Relaxed structures from a DFT study of Li on Si's site in Si3N4 (P31c)

They can include metastable forms and reference structures, such as a clean host or a free molecule. Learned potentials proposed many of the starting structures, and made any amorphous part.

A periodic cell (LiN48Si35, charge -3), relaxed in r2SCAN:
84
Lattice="3.8763 -6.7139 5.6197 -7.7525 0 5.6197 -3.8763 -6.7139 -5.6197" pbc="T T T"
N -3.863 -6.73 -3.989
N -2.707 -8.864 -2.602
N -6.351 -6.72 -2.575
N -2.594 -4.616 -2.598
N -1.641 -11.238 -1.427
N -5.05 -9.33 -1.286
N -8.793 -6.407 -1.266
N -1.026 -6.376 -1.261
N -1.152 -2.645 -1.275
N -3.898 -6.681 -1.201
Si -5.517 -6.117 -1.167
Si -2.563 -5.589 -1.172
N -5.652 -4.391 -1.205
Si -3.545 -8.415 -1.127
Li -1.357 -10.028 -0.016
Si -6.173 -9.599 0
Si -7.975 -7.259 0.006
Si -0.221 -7.314 -0.006
Si -5.25 -3.264 0.017
Si -2.31 -2.887 0.002
N -6.331 -6.738 0.228
N -2.684 -4.572 0.222
N -2.746 -8.747 0.25
N -8.772 -7.044 1.548
N -1.046 -7.008 1.529
N -1.691 -2.314 1.532
Si 0.27 -11.706 1.648
N -5.606 -9.027 1.555
Si -2.572 -7.853 1.608
N -5.026 -4.063 1.553
Si -1.623 -0.56 1.644
N -1.152 -10.907 1.69
Si -10.321 -7.853 1.654
Si -5.506 -7.288 1.658
N -3.897 -6.683 1.695
Si -3.565 -5.007 1.655
N -3.878 -11.185 2.509
N -7.737 -4.48 2.492
N -0.002 -4.495 2.474
Si -4.101 -12.86 2.823
Si -2.28 -10.526 2.803
Si -5.222 -10.158 2.826
Si -7.983 -6.168 2.832
Si -0.219 -6.189 2.797
Si -6.179 -3.82 2.813
Si 1.59 -3.844 2.845
Si -9.103 -3.449 2.789
Si -1.327 -3.445 2.81
N -6.494 -11.331 3.026
N -2.666 -8.831 3.044
N 1.367 -6.837 3.042
N -6.329 -6.675 3.041
N -2.633 -4.588 3.036
N -6.545 -2.133 3.029
N -5.554 -4.386 4.336
N -5.001 -9.366 4.356
N -1.03 -6.399 4.353
Si 2.232 -6.141 4.41
Si -6.471 -12.296 4.476
Si -3.565 -8.421 4.451
N -3.882 -6.709 4.479
Si -5.516 -6.126 4.479
Si -2.562 -5.588 4.456
Si -7.442 -1.709 4.457
N -7.65 -8.861 5.181
N -0.013 -8.953 5.316
N -3.87 -2.228 5.29
Si -6.241 -9.593 5.596
Si -0.217 -7.259 5.624
Si -5.217 -3.262 5.614
N 1.426 -6.763 5.83
N -2.676 -4.575 5.843
N -6.497 -2.116 5.829
N -6.518 -11.303 5.86
N -2.633 -8.8 5.855
N -6.336 -6.635 5.885
N -5.529 -9.04 7.131
N -5.03 -4.057 7.13
N -1.032 -7.011 7.161
Si -2.572 -7.815 7.273
Si -5.532 -7.308 7.257
N -3.894 -6.701 7.284
Si -3.586 -4.994 7.282
N -3.878 -6.747 10.075

A periodic cell (LiN48Si35, charge -1), relaxed in r2SCAN:
84
Lattice="3.8763 -6.7139 5.6197 -7.7525 0 5.6197 -3.8763 -6.7139 -5.6197" pbc="T T T"
N -3.86 -6.687 -4.005
N -2.67 -8.843 -2.63
N -6.348 -6.705 -2.584
N -2.628 -4.571 -2.611
N -1.643 -11.2 -1.416
N -8.791 -6.371 -1.269
N -1.149 -6.435 -1.315
N -4.948 -9.356 -1.239
Si -3.508 -8.356 -1.202
N -3.927 -6.672 -1.199
Si -5.545 -6.117 -1.164
Si -2.631 -5.54 -1.205
N -5.64 -4.39 -1.182
N -1.141 -2.633 -1.246
Si -6.157 -9.602 -0.005
Si -0.9 -7.558 -0.036
Si -7.987 -7.265 -0.011
Si -5.23 -3.264 0.047
Si -2.3 -2.876 0.022
N -2.401 -8.519 0.126
Li -2.283 -10.561 0.219
N -6.346 -6.747 0.216
N -2.695 -4.563 0.217
N -5.523 -9.027 1.524
N -8.779 -7.026 1.523
N -1.676 -2.294 1.55
Si 0.25 -11.651 1.625
Si -10.319 -7.823 1.619
Si -5.53 -7.29 1.634
N -1.113 -6.954 1.574
N -5.03 -4.075 1.577
Si -1.616 -0.541 1.635
N -1.16 -10.826 1.685
Si -2.604 -7.796 1.712
N -3.922 -6.683 1.677
Si -3.562 -4.994 1.659
N -3.844 -11.182 2.458
N 0.016 -4.481 2.453
N -7.739 -4.518 2.554
Si -4.099 -12.858 2.811
Si -5.19 -10.164 2.804
Si -7.998 -6.201 2.836
Si -0.202 -6.166 2.787
Si -6.182 -3.847 2.843
Si 1.604 -3.838 2.817
Si -1.303 -3.436 2.81
Si -2.256 -10.533 2.858
Si -9.073 -3.474 2.853
N -6.486 -11.302 3.003
N -2.679 -8.845 3.04
N 1.389 -6.81 3.007
N -6.354 -6.731 3.023
N -2.617 -4.57 3.036
N -6.529 -2.151 3.04
N -4.944 -9.397 4.346
N -1.006 -6.385 4.344
N -3.853 -6.71 4.446
Si -5.51 -6.21 4.429
Si 2.253 -6.13 4.391
Si -2.541 -5.581 4.448
N -5.584 -4.459 4.376
Si -6.471 -12.262 4.45
Si -3.534 -8.415 4.468
Si -7.427 -1.7 4.458
N -0.001 -8.945 5.334
N -3.86 -2.243 5.281
N -7.128 -8.242 5.388
Si -0.211 -7.25 5.621
Si -5.214 -3.285 5.607
Si -6.057 -9.583 5.656
N -6.593 -11.201 5.806
N -6.269 -7.058 5.756
N 1.43 -6.723 5.822
N -2.653 -4.574 5.835
N -6.479 -2.111 5.82
N -2.613 -8.803 5.859
N -5.03 -4.099 7.114
N -5.414 -9.091 7.188
N -1.027 -7.003 7.158
Si -2.551 -7.827 7.282
Si -5.483 -7.377 7.291
N -3.879 -6.708 7.274
Si -3.565 -5.004 7.259
N -3.862 -6.727 10.062

A periodic cell (LiN48Si35, charge +1), relaxed in r2SCAN:
84
Lattice="3.8763 -6.7139 5.6197 -7.7525 0 5.6197 -3.8763 -6.7139 -5.6197" pbc="T T T"
N -3.855 -6.71 -3.988
N -2.704 -8.876 -2.672
N -6.316 -6.717 -2.574
N -2.607 -4.602 -2.594
N -1.623 -11.266 -1.488
N -4.986 -9.374 -1.252
Si -3.576 -8.415 -1.295
N -8.774 -6.396 -1.267
N -1.005 -6.275 -1.269
N -3.87 -6.718 -1.175
Si -5.522 -6.128 -1.153
Si -2.605 -5.541 -1.171
N -5.614 -4.403 -1.203
N -1.139 -2.649 -1.238
N -1.166 -8.438 -0.505
Li -1.507 -10.354 0.009
Si -6.167 -9.616 0
Si -7.968 -7.279 -0.007
Si -5.224 -3.272 0.027
Si -2.306 -2.876 0.03
N -2.364 -8.522 0.067
Si -0.295 -7.008 0.116
N -6.322 -6.754 0.229
N -2.684 -4.57 0.233
N -5.506 -9.041 1.52
N -8.771 -7.035 1.533
Si -10.312 -7.84 1.601
Si -5.5 -7.308 1.64
N -1.047 -6.896 1.623
N -5.028 -4.081 1.557
N -1.682 -2.315 1.554
Si -1.613 -0.569 1.639
Si 0.27 -11.703 1.666
N -1.109 -10.819 1.689
Si -2.523 -7.741 1.724
N -3.882 -6.699 1.659
Si -3.565 -4.992 1.666
N -3.843 -11.202 2.505
N -7.738 -4.484 2.47
N 0.011 -4.496 2.473
Si -4.076 -12.887 2.821
Si -2.254 -10.555 2.833
Si -5.202 -10.202 2.768
Si -7.957 -6.168 2.775
Si 1.601 -3.859 2.78
Si -6.171 -3.825 2.812
Si -1.324 -3.46 2.803
Si -0.19 -6.144 2.903
Si -9.078 -3.474 2.887
N -6.496 -11.325 3.005
N -2.66 -8.845 3.003
N 1.374 -6.86 3.03
N -6.339 -6.736 3.029
N -2.628 -4.592 3.046
N -6.553 -2.15 3.02
N -4.975 -9.36 4.324
N -5.59 -4.431 4.342
Si -6.46 -12.335 4.411
Si -3.504 -8.384 4.435
N -1.029 -6.398 4.394
Si -5.516 -6.163 4.439
Si 2.252 -6.179 4.4
N -3.879 -6.709 4.457
Si -2.555 -5.577 4.47
Si -7.424 -1.72 4.455
N -0.003 -8.952 5.327
N -3.852 -2.246 5.282
Si -0.205 -7.264 5.649
Si -5.208 -3.28 5.591
Si -5.67 -9.888 5.733
N -6.535 -11.296 5.821
N -2.634 -8.821 5.841
N -6.362 -6.861 5.809
N 1.44 -6.754 5.83
N -6.471 -2.115 5.807
N -2.661 -4.58 5.851
N -5.04 -4.107 7.089
N -5.484 -9.082 7.175
N -1.022 -7.027 7.176
Si -2.556 -7.829 7.272
Si -5.513 -7.332 7.27
N -3.898 -6.723 7.26
Si -3.586 -5.014 7.258
N -3.864 -6.755 10.066

A periodic cell (LiN48Si35, charge +3), relaxed in r2SCAN:
84
Lattice="3.8763 -6.7139 5.6197 -7.7525 0 5.6197 -3.8763 -6.7139 -5.6197" pbc="T T T"
N -3.84 -6.663 -4.009
N -2.618 -8.765 -2.641
N -6.335 -6.683 -2.583
N -2.665 -4.453 -2.58
N -1.503 -10.838 -1.375
N -8.761 -6.372 -1.272
N -1.065 -6.274 -1.347
N -1.231 -2.286 -1.253
N -4.853 -9.308 -1.164
Si -3.394 -8.276 -1.161
N -3.88 -6.621 -1.215
Si -5.51 -6.091 -1.172
Si -2.606 -5.48 -1.199
N -5.614 -4.362 -1.24
N -0.941 -10.221 -0.592
Si -6.111 -9.557 0.027
Si -7.925 -7.235 -0.012
Si -0.589 -7.127 0.044
Si -5.238 -3.266 0.026
N -2.156 -8.322 0.069
Si -2.324 -2.854 0.118
N -6.297 -6.713 0.212
N -2.616 -4.534 0.242
Li -2.832 -11.371 0.491
N -8.756 -6.938 1.488
N -5.015 -4.083 1.547
N -1.214 -10.894 1.569
N -5.512 -8.987 1.556
Si -10.266 -7.748 1.606
Si -5.476 -7.244 1.633
N -1.636 -2.273 1.595
Si 0.262 -11.647 1.653
Si -2.496 -7.745 1.665
N -1.032 -6.836 1.657
N -3.854 -6.666 1.671
Si -3.526 -4.974 1.675
Si -1.586 -0.53 1.687
N -3.845 -11.179 2.413
N -7.766 -4.382 2.548
N 0.047 -4.425 2.602
Si 1.54 -3.68 2.601
Si -4.088 -12.865 2.82
Si -2.25 -10.497 2.817
Si -5.203 -10.165 2.764
Si -7.976 -6.095 2.775
Si -6.143 -3.826 2.82
Si -0.193 -6.096 2.916
Si -9.109 -3.362 2.88
Si -1.309 -3.37 2.906
N -6.507 -11.3 3.029
N -2.639 -8.812 2.993
N -6.355 -6.652 2.981
N 1.413 -6.745 2.981
N -6.483 -2.134 3.019
N -2.6 -4.528 3.072
N -4.944 -9.365 4.318
Si -6.423 -12.305 4.432
Si -3.494 -8.354 4.414
Si 2.278 -7.091 4.379
N -1.027 -6.355 4.41
Si -5.584 -6.173 4.434
N -5.576 -4.422 4.368
N -3.915 -6.686 4.471
Si -2.586 -5.547 4.476
Si -7.239 -1.7 4.466
N -3.809 -2.211 5.287
N -0.001 -8.935 5.351
Si -5.127 -3.277 5.586
Si -5.648 -9.861 5.732
Si -0.278 -7.269 5.668
N -6.529 -6.938 5.723
N -6.49 -11.285 5.841
N -2.627 -8.795 5.832
N 1.418 -6.737 5.82
N -2.651 -4.537 5.86
N -6.426 -2.141 5.866
Si -5.578 -7.277 7.141
N -5.013 -4.11 7.121
N -5.505 -9.016 7.162
N -1.059 -6.98 7.179
N -3.932 -6.708 7.233
Si -2.582 -7.813 7.257
Si -3.544 -5.022 7.258
N -3.811 -6.758 10.06

A periodic cell (LiN48Si35, charge -2, atomic moments summing to 0.7 μB), relaxed in r2SCAN:
84
Lattice="3.8763 -6.7139 5.6197 -7.7525 0 5.6197 -3.8763 -6.7139 -5.6197" pbc="T T T"
N -3.869 -6.728 -3.986
N -2.693 -8.859 -2.608
N -6.353 -6.712 -2.575
N -2.602 -4.612 -2.593
N -1.626 -11.232 -1.439
N -5.024 -9.334 -1.266
N -8.798 -6.401 -1.263
N -1.04 -6.372 -1.269
N -1.159 -2.639 -1.266
N -3.903 -6.681 -1.198
Si -5.523 -6.115 -1.165
Si -2.579 -5.579 -1.168
N -5.65 -4.388 -1.202
Si -3.53 -8.401 -1.147
Li -1.422 -10.109 0.006
Si -6.172 -9.598 0.003
Si -7.978 -7.259 0.003
Si -0.285 -7.256 0.023
Si -5.252 -3.263 0.023
Si -2.315 -2.883 0.013
N -2.626 -8.683 0.208
N -6.336 -6.735 0.228
N -2.685 -4.571 0.228
N -8.78 -7.035 1.541
N -1.693 -2.311 1.543
N -5.586 -9.022 1.55
Si -10.323 -7.849 1.645
Si -2.572 -7.835 1.629
N -1.048 -6.998 1.563
N -5.033 -4.066 1.557
Si -1.629 -0.56 1.646
Si 0.264 -11.711 1.662
N -1.146 -10.879 1.691
Si -5.512 -7.284 1.652
N -3.899 -6.683 1.692
Si -3.569 -4.999 1.66
N -3.879 -11.183 2.519
N -7.746 -4.476 2.492
N -0.002 -4.489 2.48
Si -4.106 -12.863 2.826
Si -2.283 -10.529 2.817
Si -5.228 -10.161 2.817
Si -7.99 -6.162 2.82
Si -0.217 -6.172 2.826
Si -6.187 -3.817 2.813
Si 1.589 -3.841 2.832
Si -9.105 -3.45 2.81
Si -1.327 -3.44 2.819
N -6.506 -11.322 3.027
N -2.687 -8.835 3.039
N 1.366 -6.829 3.043
N -6.343 -6.687 3.038
N -2.633 -4.585 3.043
N -6.555 -2.133 3.028
N -5.57 -4.391 4.338
N -5.032 -9.348 4.352
N -1.039 -6.399 4.362
Si 2.234 -6.141 4.413
Si -6.476 -12.302 4.465
Si -3.571 -8.411 4.455
N -3.893 -6.705 4.478
Si -5.526 -6.127 4.465
Si -2.568 -5.584 4.463
Si -7.445 -1.709 4.459
N -7.622 -8.828 5.171
N -0.017 -8.95 5.324
N -3.87 -2.23 5.29
Si -6.191 -9.631 5.63
Si -0.221 -7.257 5.631
Si -5.221 -3.262 5.609
N 1.423 -6.754 5.833
N -2.678 -4.572 5.848
N -6.498 -2.114 5.826
N -6.545 -11.303 5.857
N -2.643 -8.803 5.853
N -6.356 -6.701 5.856
N -5.544 -9.043 7.147
N -5.042 -4.068 7.12
N -1.04 -7.007 7.164
Si -2.577 -7.815 7.273
Si -5.536 -7.311 7.267
N -3.904 -6.703 7.279
Si -3.594 -4.995 7.279
N -3.883 -6.746 10.076

A periodic cell (LiN48Si35, atomic moments summing to 0.7 μB), relaxed in r2SCAN:
84
Lattice="3.8763 -6.7139 5.6197 -7.7525 0 5.6197 -3.8763 -6.7139 -5.6197" pbc="T T T"
N -3.859 -6.691 -4.007
N -2.654 -8.835 -2.629
N -6.344 -6.702 -2.583
N -2.645 -4.552 -2.615
N -1.743 -11.227 -1.397
N -8.784 -6.368 -1.272
N -1.152 -6.428 -1.321
N -4.936 -9.356 -1.235
Si -3.502 -8.347 -1.202
N -3.925 -6.67 -1.204
Si -5.542 -6.12 -1.16
Si -2.633 -5.535 -1.207
N -5.63 -4.389 -1.188
N -1.142 -2.623 -1.246
Si -6.152 -9.598 -0.004
Si -0.898 -7.549 -0.042
Si -7.98 -7.263 -0.012
Si -2.296 -2.881 0.022
N -2.393 -8.525 0.123
Si -5.224 -3.264 0.05
Li -2.4 -10.559 0.246
N -6.342 -6.744 0.217
N -2.689 -4.565 0.217
N -5.519 -9.024 1.523
N -8.777 -7.015 1.517
Si 0.267 -11.671 1.618
Si -10.308 -7.818 1.613
Si -5.525 -7.286 1.635
N -1.11 -6.949 1.571
N -5.029 -4.077 1.577
N -1.666 -2.3 1.551
Si -1.613 -0.551 1.647
N -1.172 -10.849 1.679
Si -2.601 -7.794 1.707
N -3.916 -6.684 1.675
Si -3.561 -4.995 1.66
N -3.85 -11.185 2.447
N 0.029 -4.484 2.491
N -7.742 -4.515 2.554
Si -4.097 -12.867 2.809
Si -5.196 -10.155 2.803
Si -7.995 -6.197 2.833
Si -0.206 -6.183 2.796
Si -6.181 -3.848 2.843
Si 1.609 -3.809 2.778
Si -1.313 -3.43 2.823
Si -2.277 -10.539 2.874
Si -9.07 -3.465 2.853
N -6.501 -11.289 3.012
N -2.668 -8.848 3.034
N 1.395 -6.808 3.007
N -6.354 -6.731 3.021
N -2.611 -4.572 3.036
N -6.528 -2.151 3.04
N -4.939 -9.399 4.345
N -1.004 -6.388 4.348
Si -6.453 -12.262 4.45
N -3.851 -6.713 4.445
Si -5.509 -6.208 4.424
Si 2.254 -6.191 4.404
Si -2.541 -5.583 4.448
N -5.58 -4.459 4.376
Si -3.528 -8.414 4.466
Si -7.421 -1.703 4.457
N 0.005 -8.947 5.335
N -3.854 -2.24 5.28
N -7.126 -8.235 5.387
Si -0.22 -7.258 5.626
Si -5.207 -3.282 5.599
Si -6.053 -9.574 5.653
N -6.611 -11.19 5.794
N -6.275 -7.049 5.756
N 1.426 -6.724 5.835
N -2.643 -4.572 5.834
N -6.475 -2.112 5.822
N -2.609 -8.803 5.855
N -5.017 -4.098 7.116
N -5.413 -9.086 7.186
N -1.028 -7.005 7.16
Si -3.551 -5.01 7.249
Si -2.551 -7.832 7.281
Si -5.476 -7.374 7.281
N -3.874 -6.707 7.275
N -3.854 -6.719 10.063

A periodic cell (LiN48Si35, charge +2, atomic moments summing to 0.7 μB), relaxed in r2SCAN:
84
Lattice="3.8763 -6.7139 5.6197 -7.7525 0 5.6197 -3.8763 -6.7139 -5.6197" pbc="T T T"
N -3.848 -6.686 -4.006
N -2.676 -8.836 -2.67
N -6.305 -6.717 -2.573
N -2.625 -4.577 -2.609
N -1.842 -11.238 -1.371
N -4.975 -9.371 -1.253
Si -3.565 -8.406 -1.289
N -8.748 -6.375 -1.275
N -0.997 -6.301 -1.283
N -3.85 -6.718 -1.175
Si -5.497 -6.128 -1.157
Si -2.58 -5.544 -1.194
N -5.588 -4.4 -1.213
N -1.134 -2.617 -1.246
N -1.167 -8.575 -0.454
Si -6.16 -9.601 0.002
Si -7.945 -7.262 -0.01
Si -5.205 -3.273 0.029
Si -2.288 -2.888 0.023
N -2.345 -8.573 0.078
Si -0.283 -7.061 0.076
N -6.301 -6.747 0.221
N -2.657 -4.575 0.22
Li -2.732 -11.207 0.416
N -5.489 -9.031 1.517
N -8.755 -7.006 1.517
N -1.659 -2.303 1.542
Si 0.248 -11.663 1.634
N -1.171 -10.832 1.593
Si -10.294 -7.8 1.592
Si -5.476 -7.295 1.634
N -1.016 -6.904 1.599
N -5.009 -4.083 1.556
Si -2.498 -7.745 1.722
N -3.852 -6.701 1.651
Si -3.544 -4.993 1.652
Si -1.592 -0.56 1.65
N -3.815 -11.193 2.438
N -7.73 -4.469 2.476
N 0.038 -4.476 2.505
Si -4.058 -12.887 2.815
Si -2.21 -10.537 2.836
Si -5.184 -10.189 2.759
Si -7.944 -6.155 2.776
Si -6.157 -3.821 2.814
Si 1.611 -3.791 2.755
Si -1.328 -3.441 2.804
Si -0.177 -6.143 2.882
Si -9.075 -3.465 2.882
N -6.488 -11.31 3.01
N -2.626 -8.837 3.009
N 1.413 -6.811 3.02
N -6.32 -6.72 3.015
N -2.604 -4.592 3.035
N -6.53 -2.139 3.023
N -4.942 -9.373 4.32
Si -6.421 -12.317 4.415
Si -3.482 -8.382 4.436
N -1.007 -6.393 4.381
Si -5.502 -6.158 4.428
Si 2.276 -6.223 4.407
N -5.573 -4.423 4.351
N -3.863 -6.708 4.453
Si -2.544 -5.574 4.461
Si -7.402 -1.713 4.451
N 0.02 -8.952 5.322
N -3.841 -2.232 5.285
Si -0.212 -7.279 5.644
Si -5.193 -3.268 5.593
Si -5.663 -9.869 5.73
N -6.521 -11.278 5.81
N -2.608 -8.815 5.84
N -6.348 -6.871 5.788
N 1.429 -6.702 5.846
N -2.64 -4.573 5.844
N -6.461 -2.105 5.815
N -5.01 -4.085 7.119
N -5.48 -9.064 7.175
Si -5.493 -7.32 7.245
N -1.012 -7.017 7.169
N -3.878 -6.715 7.25
Si -3.554 -5.012 7.248
Si -2.542 -7.828 7.271
N -3.846 -6.727 10.057

A periodic cell (LiN48Si35, charge -3), relaxed in r2SCAN:
84
Lattice="3.8763 -6.7139 5.6197 -7.7525 0 5.6197 -3.8763 -6.7139 -5.6197" pbc="T T T"
N -3.875 -6.719 -3.99
N -2.669 -8.845 -2.617
N -6.329 -6.712 -2.593
N -2.624 -4.622 -2.591
N -1.596 -11.126 -1.298
N -5.092 -9.287 -1.308
N -8.788 -6.418 -1.288
N -1.028 -6.41 -1.273
N -5.539 -4.441 -1.255
N -1.167 -2.621 -1.279
N -3.872 -6.74 -1.19
Si -5.493 -6.161 -1.155
Si -3.546 -8.454 -1.137
Si -2.564 -5.619 -1.141
Si -1.399 -9.964 0.023
Si -6.186 -9.599 -0.008
Si -7.99 -7.277 -0.008
Si -5.251 -3.251 -0.021
Si -2.327 -2.894 -0.006
Si -0.231 -7.253 0.058
N -2.711 -8.989 0.153
N -6.37 -6.758 0.197
N -2.686 -4.563 0.207
N -1.155 -10.833 1.543
N -5.609 -9.029 1.532
N -8.796 -7.016 1.521
N -0.913 -6.916 1.512
N -5.022 -3.987 1.542
N -1.688 -2.313 1.515
Si 0.307 -11.725 1.641
Si -10.32 -7.845 1.638
Si -5.499 -7.272 1.632
N -4.016 -6.603 1.642
Si -3.599 -5.032 1.637
Si -1.629 -0.579 1.639
Li -2.57 -7.819 1.657
N -3.865 -11.198 2.507
N -7.753 -4.478 2.498
N 0.02 -4.443 2.558
Si -4.085 -12.87 2.809
Si -2.291 -10.487 2.836
Si -5.196 -10.131 2.806
Si -7.986 -6.176 2.824
Si -0.206 -6.163 2.774
Si -6.176 -3.812 2.797
Si 1.592 -3.814 2.836
Si -9.112 -3.451 2.809
Si -1.357 -3.436 2.813
N -6.486 -11.318 3.015
N -6.374 -6.727 3.031
N 1.46 -6.675 3.03
N -2.641 -4.575 3.017
N -6.552 -2.129 3.045
N -2.606 -8.911 3.172
N -5.056 -9.325 4.35
N -0.997 -6.365 4.35
N -5.576 -4.415 4.33
Si -6.432 -12.295 4.447
Si -3.535 -8.433 4.43
Si -5.492 -6.168 4.415
Si 2.27 -6.122 4.444
Si -2.554 -5.6 4.411
N -3.862 -6.718 4.462
Si -7.447 -1.706 4.456
N -7.766 -8.951 5.325
N -0.007 -8.93 5.285
N -3.901 -2.251 5.299
Si -6.203 -9.587 5.616
Si -0.218 -7.245 5.603
Si -5.237 -3.295 5.613
N -6.526 -11.295 5.841
N -6.279 -6.772 5.799
N 1.434 -6.73 5.829
N -2.675 -4.581 5.814
N -6.516 -2.13 5.832
N -2.664 -8.829 5.881
N -5.568 -9.033 7.162
N -1.016 -7.025 7.155
N -5.03 -4.095 7.15
Si -2.555 -7.837 7.271
Si -5.507 -7.288 7.251
N -3.864 -6.709 7.281
Si -3.549 -5.009 7.251
N -3.86 -6.721 10.087

A periodic cell (LiN48Si35, charge -1, atomic moments summing to 1.4 μB), relaxed in r2SCAN:
84
Lattice="3.8763 -6.7139 5.6197 -7.7525 0 5.6197 -3.8763 -6.7139 -5.6197" pbc="T T T"
N -3.875 -6.721 -3.951
N -2.675 -8.853 -2.614
N -6.326 -6.71 -2.585
N -2.626 -4.622 -2.584
N -1.621 -11.131 -1.3
N -5.074 -9.311 -1.303
N -8.781 -6.411 -1.283
N -1.026 -6.407 -1.267
N -5.541 -4.431 -1.262
N -1.164 -2.624 -1.278
Si -5.51 -6.147 -1.154
Si -3.549 -8.465 -1.145
N -3.877 -6.739 -1.086
Si -2.557 -5.607 -1.142
Si -1.385 -9.99 0.018
Si -6.191 -9.608 -0.013
Si -7.995 -7.276 -0.007
Si -0.21 -7.267 0.016
Si -5.251 -3.245 -0.028
Si -2.32 -2.881 -0.009
N -2.687 -8.971 0.158
N -6.363 -6.749 0.208
N -2.68 -4.565 0.214
N -1.15 -10.836 1.539
N -5.6 -9.041 1.529
N -8.795 -7.02 1.527
N -0.92 -6.893 1.502
N -5.042 -3.999 1.534
N -1.689 -2.313 1.519
Si 0.313 -11.73 1.645
Si -10.319 -7.846 1.638
Li -2.577 -7.818 1.644
Si -5.562 -7.309 1.64
N -4.012 -6.604 1.646
Si -3.594 -4.954 1.641
Si -1.63 -0.579 1.646
N -3.862 -11.195 2.503
N -7.758 -4.475 2.496
N 0.013 -4.463 2.528
Si -4.085 -12.872 2.812
Si -2.286 -10.505 2.822
Si -5.204 -10.15 2.807
Si -7.995 -6.163 2.815
Si -0.185 -6.167 2.821
Si -6.191 -3.802 2.801
Si 1.596 -3.821 2.822
Si -9.113 -3.448 2.811
Si -1.353 -3.434 2.802
N -6.492 -11.319 3.017
N -6.368 -6.713 3.034
N 1.461 -6.693 3.032
N -2.636 -4.582 3.02
N -6.556 -2.123 3.039
N -2.617 -8.904 3.136
N -5.051 -9.324 4.341
N -5.577 -4.404 4.328
Si -6.429 -12.301 4.448
Si -3.541 -8.438 4.429
N -3.872 -6.712 4.364
N -1.003 -6.379 4.355
Si -5.508 -6.142 4.425
Si -2.546 -5.593 4.421
Si 2.271 -6.133 4.451
Si -7.446 -1.704 4.457
N -7.759 -8.96 5.342
N -0.006 -8.934 5.286
N -3.894 -2.247 5.297
Si -6.184 -9.605 5.623
Si -0.213 -7.251 5.62
Si -5.236 -3.285 5.612
N -6.526 -11.302 5.843
N -6.286 -6.762 5.806
N 1.436 -6.732 5.836
N -2.677 -4.585 5.816
N -6.515 -2.127 5.835
N -2.655 -8.812 5.864
N -5.031 -4.094 7.145
N -5.566 -9.033 7.16
N -1.015 -7.024 7.159
N -3.865 -6.708 7.248
Si -2.552 -7.83 7.27
Si -5.497 -7.295 7.25
Si -3.554 -5.009 7.253
N -3.86 -6.72 10.089

A periodic cell (LiN48Si35, charge +1, atomic moments summing to 2.7 μB), relaxed in r2SCAN:
84
Lattice="3.8763 -6.7139 5.6197 -7.7525 0 5.6197 -3.8763 -6.7139 -5.6197" pbc="T T T"
N -3.873 -6.727 -3.944
N -2.654 -8.844 -2.607
N -6.319 -6.675 -2.584
N -2.631 -4.614 -2.575
N -1.635 -11.142 -1.299
N -5.051 -9.331 -1.289
N -8.782 -6.399 -1.284
N -1.034 -6.401 -1.275
N -1.165 -2.62 -1.276
Si -3.576 -8.44 -1.204
N -5.528 -4.435 -1.249
N -3.868 -6.738 -1.072
Si -5.51 -6.156 -1.133
Si -2.562 -5.59 -1.135
Si -1.343 -10.052 0.011
Si -6.197 -9.61 -0.01
Si -7.998 -7.274 -0.012
Si -0.168 -7.227 -0.036
Si -5.236 -3.255 -0.007
Si -2.311 -2.879 -0.004
N -2.687 -8.985 0.152
N -6.365 -6.75 0.22
N -2.676 -4.566 0.234
N -1.154 -10.853 1.546
N -5.582 -9.039 1.527
N -8.797 -7.011 1.52
N -0.916 -6.885 1.481
N -5.039 -4 1.54
N -1.696 -2.307 1.531
Si -10.311 -7.843 1.626
Si -1.631 -0.574 1.646
Si 0.327 -11.745 1.656
Li -2.569 -7.808 1.66
Si -5.573 -7.306 1.65
N -4.007 -6.612 1.681
Si -3.599 -4.948 1.656
N -3.872 -11.169 2.498
N -7.76 -4.466 2.491
N 0.021 -4.454 2.514
Si -4.092 -12.871 2.814
Si -2.273 -10.598 2.839
Si -5.247 -10.158 2.807
Si -8.001 -6.148 2.797
Si -0.165 -6.133 2.839
Si -6.194 -3.798 2.801
Si 1.609 -3.815 2.808
Si -9.112 -3.441 2.815
Si -1.353 -3.437 2.794
N -6.512 -11.319 3.015
N -6.385 -6.718 3.038
N 1.453 -6.702 3.024
N -2.625 -4.587 3.019
N -6.556 -2.12 3.031
N -2.626 -8.938 3.155
N -5.078 -9.323 4.337
N -3.872 -6.718 4.345
N -1.01 -6.407 4.336
N -5.571 -4.398 4.32
Si -6.436 -12.304 4.445
Si 2.272 -6.155 4.449
Si -5.503 -6.124 4.405
Si -2.543 -5.594 4.42
Si -3.598 -8.434 4.489
Si -7.444 -1.708 4.455
N -0.006 -8.94 5.284
N -3.889 -2.245 5.293
N -7.791 -8.934 5.376
Si -6.194 -9.605 5.641
Si -0.208 -7.255 5.62
Si -5.234 -3.283 5.605
N -6.561 -11.291 5.835
N -2.64 -8.81 5.85
N -6.268 -6.755 5.791
N 1.433 -6.728 5.837
N -2.667 -4.59 5.815
N -6.512 -2.127 5.833
N -5.029 -4.096 7.138
N -5.566 -9.028 7.156
Si -5.492 -7.293 7.244
N -1.012 -7.014 7.152
N -3.866 -6.712 7.23
Si -3.559 -5.015 7.243
Si -2.545 -7.821 7.275
N -3.86 -6.723 10.084
